Relaxed structures: Cd2SSe

One point defect at a time was put into Cd2SSe: S vacancy (site 1 of 2); Se vacancy (site 1 of 2); S-on-Se antisite (site 2 of 2). The perfect cell has 32 atoms. Its lattice was held, and the atoms relaxed.

A neutral S vacancy (site 1 of 2) in Cd2SSe (R3m), 32-atom cell, relaxed in r2SCAN (VASP):
31
Lattice="8.4963 0 0 -4.2481 -7.358 0 0 -4.9053 -13.8932" pbc="T T T"
Cd 2.737 -8.232 -13.768
S -2.05 -8.591 -11.522
S 4.281 -4.84 -11.522
S 0.033 -4.888 -11.367
S 2.199 -8.543 -11.346
Cd -2.072 -11.009 -10.589
Cd 2.147 -11.037 -10.593
Cd 0.013 -7.341 -10.593
Cd 4.369 -7.29 -10.569
Se -0.024 -7.375 -7.929
Se 4.219 -7.376 -7.872
Se 2.088 -3.701 -7.918
Se 6.347 -3.694 -7.929
Cd -2.132 -6.138 -6.907
Cd 2.064 -6.138 -6.861
Cd -0.034 -2.504 -6.861
Cd 4.216 -2.473 -6.948
Se -2.151 -6.149 -4.251
Se 4.204 -2.48 -4.304
Se 1.871 -6.1 -4.171
Se -0.098 -2.691 -4.171
Cd 4.131 -4.976 -3.442
Cd 2.005 -1.295 -3.442
Cd 6.362 -1.234 -3.339
Cd -0.213 -5.03 -2.647
S 4.327 -4.965 -0.857
S 2.113 -1.131 -0.857
S 6.274 -1.285 -0.779
Cd -0.06 -6.974 -0.249
Cd -1.82 -3.925 -0.249
Cd 8.382 -0.067 -0.019

A neutral S vacancy (site 1 of 2) in Cd2SSe (R3m), 32-atom cell, relaxed in PBEsol (VASP):
31
Lattice="8.4253 0 0 -4.2126 -7.2965 0 0 -4.8643 -13.7809" pbc="T T T"
Cd 2.696 -8.174 -13.656
S -2.032 -8.517 -11.432
S 4.247 -4.801 -11.432
S 0.037 -4.845 -11.275
S 2.178 -8.473 -11.247
Cd -2.05 -10.914 -10.509
Cd 2.13 -10.947 -10.51
Cd 0.011 -7.278 -10.51
Cd 4.33 -7.23 -10.49
Se -0.024 -7.312 -7.866
Se 2.073 -3.669 -7.857
Se 6.294 -3.664 -7.866
Se 4.182 -7.316 -7.809
Cd 4.182 -2.451 -6.888
Cd -2.116 -6.088 -6.848
Cd 2.046 -6.085 -6.804
Cd -0.033 -2.485 -6.804
Se 4.176 -2.455 -4.267
Se -2.126 -6.094 -4.211
Se 1.842 -6.04 -4.134
Se -0.096 -2.684 -4.134
Cd 4.093 -4.935 -3.417
Cd 1.987 -1.287 -3.417
Cd 6.321 -1.217 -3.315
Cd -0.217 -4.991 -2.601
S 4.291 -4.922 -0.855
S 2.097 -1.122 -0.855
S 6.231 -1.268 -0.776
Cd -0.056 -6.933 -0.25
Cd -1.818 -3.881 -0.25
Cd 8.322 -0.061 -0.019

A neutral Se vacancy (site 1 of 2) in Cd2SSe (R3m), 32-atom cell, relaxed in r2SCAN (VASP):
31
Lattice="8.4963 0 0 -4.2481 -7.358 0 0 -4.9053 -13.8932" pbc="T T T"
S -2.134 -8.556 -11.349
S 2.108 -8.556 -11.349
S -0.013 -4.872 -11.35
S 4.235 -4.9 -11.322
Cd -2.153 -10.993 -10.473
Cd 2.127 -10.993 -10.473
Cd 4.235 -7.366 -10.477
Cd -0.013 -7.324 -10.533
Se -0.013 -7.309 -7.882
Se 4.235 -7.314 -7.803
Se 1.969 -3.47 -7.76
Se 6.501 -3.47 -7.76
Cd 2.096 -5.983 -7.011
Cd 6.374 -5.983 -7.011
Cd 4.235 -2.437 -6.876
Cd 8.483 -2.216 -6.263
Se -2.249 -6.147 -4.323
Se 2.222 -6.147 -4.323
Se 4.235 -2.233 -4.223
Cd 1.594 -1.404 -3.639
Cd 6.877 -1.404 -3.639
Cd 4.235 -4.696 -3.327
Cd -0.013 -5.599 -3.175
S 2.054 -1.288 -0.992
S 6.416 -1.288 -0.992
S -0.013 -4.996 -0.754
S 4.235 -4.926 -0.787
Cd 2.117 -3.679 -0.022
Cd 6.353 -3.679 -0.022
Cd 4.235 -0.16 -0.032
Cd -0.013 -0.056 -0.029

A neutral Se vacancy (site 1 of 2) in Cd2SSe (R3m), 32-atom cell, relaxed in PBEsol (VASP):
31
Lattice="8.4253 0 0 -4.2126 -7.2965 0 0 -4.8643 -13.7809" pbc="T T T"
S -2.117 -8.486 -11.256
S 2.091 -8.486 -11.256
S -0.013 -4.834 -11.258
S 4.2 -4.859 -11.233
Cd -2.136 -10.903 -10.39
Cd 2.11 -10.903 -10.39
Cd -0.013 -7.265 -10.446
Cd 4.2 -7.303 -10.396
Se -0.013 -7.254 -7.815
Se 4.2 -7.262 -7.74
Se 1.94 -3.433 -7.695
Se 6.459 -3.433 -7.695
Cd 2.08 -5.929 -6.961
Cd 6.319 -5.929 -6.961
Cd 4.2 -2.427 -6.82
Cd 8.412 -2.193 -6.183
Se -2.234 -6.1 -4.295
Se 2.208 -6.1 -4.295
Se 4.2 -2.211 -4.187
Cd 1.584 -1.389 -3.607
Cd 6.816 -1.389 -3.607
Cd 4.2 -4.658 -3.298
Cd -0.013 -5.535 -3.154
S 2.037 -1.28 -0.987
S 6.363 -1.28 -0.987
S 4.2 -4.889 -0.779
S -0.013 -4.951 -0.745
Cd 2.101 -3.65 -0.02
Cd 6.299 -3.65 -0.02
Cd 4.2 -0.156 -0.039
Cd -0.013 -0.06 -0.028

A neutral S-on-Se antisite (site 2 of 2) in Cd2SSe (R3m), 32-atom cell, relaxed in r2SCAN (VASP):
{"group": "R3m", "cell": {"a": 8.496, "c": 41.68}, "sites": [["Cd", "3a", 0, 0, 0.2512], ["Cd", "3a", 0, 0, 0.4999], ["Cd", "3a", 0, 0, 0.7473], ["Cd", "3a", 0, 0, 0.9999], ["Cd", "9b", 0.0001, 0.5001, 0.9998], ["Cd", "9b", 0.0004, 0.5002, 0.2532], ["Cd", "9b", 0.0005, 0.5003, 0.7466], ["Cd", "9b", 0.1711, 0.3422, 0.8341], ["S", "3a", 0, 0, 0.1894], ["S", "3a", 0, 0, 0.6858], ["S", "3a", 0, 0, 0.9387], ["S", "9b", 0.0019, 0.501, 0.9384], ["S", "9b", 0.1667, 0.3333, 0.0188], ["Se", "3a", 0, 0, 0.4362], ["Se", "9b", 0.1671, 0.3342, 0.5227], ["Se", "9b", 0.1673, 0.3345, 0.7703]]}

A neutral S-on-Se antisite (site 2 of 2) in Cd2SSe (R3m), 32-atom cell, relaxed in PBEsol (VASP):
{"group": "R3m", "cell": {"a": 8.425, "c": 41.343}, "sites": [["Cd", "3a", 0, 0, 0.2512], ["Cd", "3a", 0, 0, 0.5], ["Cd", "3a", 0, 0, 0.7472], ["Cd", "3a", 0, 0, 0.9999], ["Cd", "9b", 0.0001, 0.5, 0.9998], ["Cd", "9b", 0.0005, 0.5002, 0.2532], ["Cd", "9b", 0.0005, 0.5002, 0.7465], ["Cd", "9b", 0.1713, 0.3426, 0.8341], ["S", "3a", 0, 0, 0.1895], ["S", "3a", 0, 0, 0.6858], ["S", "3a", 0, 0, 0.9387], ["S", "9b", 0.0019, 0.5009, 0.9384], ["S", "9b", 0.1667, 0.3333, 0.0188], ["Se", "3a", 0, 0, 0.4363], ["Se", "9b", 0.1672, 0.3344, 0.5228], ["Se", "9b", 0.1673, 0.3346, 0.7703]]}
